Relaxed structures: SrAg7Zn5

In SrAg7Zn5, one Zn atom in 10 (next to 6 Ag and 4 Zn) was replaced by Ga or Cd. All runs used one cell of 26 atoms, in which the atoms and the lattice relaxed.

SrAg7Zn5 (C2), relaxed in r2SCAN:
{"group": "C2", "cell": {"a": 10.669, "b": 9.386, "c": 5.198, "beta": 118.9}, "sites": [["Ag", "2a", 0, 0.3478, 0], ["Ag", "2a", 0, 0.6484, 0], ["Ag", "2b", 0, 0.7788, 0.5], ["Ag", "4c", 0.1493, 0.5025, 0.6508], ["Ag", "4c", 0.2173, 0.0055, 0.7165], ["Sr", "2a", 0, 0.0005, 0], ["Zn", "2b", 0, 0.235, 0.5], ["Zn", "4c", 0.2468, 0.2539, 0.4967], ["Zn", "4c", 0.2471, 0.2538, 0.9971]]}

SrAg7Zn5 (C2), relaxed in PBEsol:
{"group": "C2", "cell": {"a": 10.562, "b": 9.284, "c": 5.151, "beta": 118.87}, "sites": [["Ag", "2a", 0, 0.3484, 0], ["Ag", "2a", 0, 0.6478, 0], ["Ag", "2b", 0, 0.7794, 0.5], ["Ag", "4c", 0.1491, 0.5026, 0.6511], ["Ag", "4c", 0.2166, 0.0058, 0.7157], ["Sr", "2a", 0, 0, 0], ["Zn", "2b", 0, 0.2332, 0.5], ["Zn", "4c", 0.2473, 0.2542, 0.4971], ["Zn", "4c", 0.2477, 0.2541, 0.9977]]}

Ga substituting for Zn (next to 6 Ag and 4 Zn) in SrAg7Zn5 (C2), 1 in 10, relaxed in r2SCAN:
26
Lattice="-2.6091 4.6824 4.7113 2.6091 -4.6824 4.7113 7.7693 4.6494 4.7113" pbc="T T T"
Ag -0.001 0 3.319
Ag 2.614 -1.403 4.682
Ag 2.576 1.386 4.682
Ag -0.02 2.634 4.667
Ag 5.177 2.628 4.655
Sr 2.578 4.662 4.709
Ag 0.001 0.002 6.144
Ag 5.188 -0.019 6.144
Ag -0.015 4.674 6.793
Ag 5.175 4.658 6.788
Zn 3.908 -2.345 7.035
Zn 1.281 2.329 7.035
Zn 3.893 2.319 7.024
Zn 6.482 2.293 7.028
Ga 2.595 -0.008 7.219
Zn 7.784 -0.025 7.199
Ag 2.581 4.666 8.03
Sr 0.002 0.004 9.42
Ag 2.6 2.032 9.378
Ag 7.781 2.005 9.366
Ag 5.194 3.265 9.399
Ag 5.155 6.05 9.399
Zn 3.887 2.35 11.747
Zn 6.476 2.339 11.739
Zn 9.066 2.314 11.735
Zn 6.462 6.966 11.747

Ga substituting for Zn (next to 6 Ag and 4 Zn) in SrAg7Zn5 (C2), 1 in 10, relaxed in PBEsol:
26
Lattice="-2.5914 4.6421 4.6561 2.5914 -4.6421 4.6561 7.7011 4.6007 4.6561" pbc="T T T"
Sr -0.001 0.004 0.005
Ag 2.597 -1.39 4.626
Ag 2.55 1.37 4.626
Ag -0.022 2.617 4.605
Ag 5.131 2.607 4.597
Sr 2.556 4.618 4.661
Ag 0.007 0.002 6.07
Ag 5.14 -0.023 6.07
Ag -0.018 4.632 6.706
Ag 5.128 4.611 6.706
Zn 3.877 -2.334 6.947
Zn 1.269 2.314 6.947
Zn 3.858 2.3 6.939
Zn 6.425 2.27 6.944
Zn 7.719 -0.031 7.132
Ga 2.573 -0.01 7.153
Ag 2.555 4.623 7.942
Ag 7.701 4.599 7.942
Ag 2.577 2.004 9.262
Ag 7.717 1.973 9.253
Ag 5.153 3.233 9.289
Ag 5.103 5.989 9.289
Zn 3.852 2.322 11.604
Zn 6.422 2.31 11.6
Zn 8.989 2.28 11.595
Zn 6.404 6.9 11.604

Cd substituting for Zn (next to 6 Ag and 4 Zn) in SrAg7Zn5 (C2), 1 in 10, relaxed in r2SCAN:
26
Lattice="-2.6195 4.7201 4.6993 2.6195 -4.7201 4.6993 7.8265 4.7016 4.6993" pbc="T T T"
Ag 2.605 -1.422 4.637
Ag 2.618 1.413 4.637
Ag -0.008 2.602 4.653
Ag 5.215 2.657 4.654
Sr 7.806 4.691 4.708
Ag 5.308 0 6.121
Ag -0.008 4.715 6.738
Ag 5.215 4.706 6.789
Zn 3.929 -2.407 6.999
Zn 6.527 2.324 7.023
Zn 1.294 2.398 6.999
Zn 3.927 2.395 7.01
Zn 6.503 7.018 7.01
Cd 2.612 -0.005 7.236
Zn 7.835 -0.014 7.221
Ag 2.589 4.742 7.998
Ag 7.841 4.67 7.998
Sr 5.244 0.001 9.407
Ag 7.834 2.036 9.353
Ag 2.612 2.109 9.352
Ag 5.237 3.303 9.386
Ag 5.193 6.109 9.386
Ag 7.742 4.692 10.82
Zn 3.919 2.383 11.71
Zn 6.523 2.368 11.722
Zn 6.511 7.029 11.71

Cd substituting for Zn (next to 6 Ag and 4 Zn) in SrAg7Zn5 (C2), 1 in 10, relaxed in PBEsol:
26
Lattice="-2.5996 4.6755 4.6475 2.5996 -4.6755 4.6475 7.7507 4.6482 4.6475" pbc="T T T"
Ag 2.584 -1.406 4.587
Ag 2.591 1.392 4.587
Ag -0.012 2.577 4.6
Ag 5.165 2.635 4.599
Sr 7.733 4.638 4.66
Sr 2.593 4.672 4.66
Ag 5.257 -0.003 6.047
Ag -0.012 4.669 6.657
Ag 5.163 4.655 6.708
Zn 3.895 -2.385 6.921
Zn 6.464 2.301 6.943
Zn 1.281 2.372 6.921
Zn 3.887 2.367 6.93
Zn 6.439 6.943 6.93
Cd 2.588 -0.007 7.17
Zn 7.763 -0.02 7.158
Ag 7.766 4.617 7.915
Ag 2.56 4.693 7.915
Ag 7.761 1.999 9.247
Ag 2.588 2.085 9.248
Ag 5.192 3.269 9.282
Ag 5.134 6.041 9.282
Ag 7.669 4.638 10.695
Zn 6.462 2.334 11.59
Zn 3.88 2.352 11.58
Zn 6.446 6.958 11.58
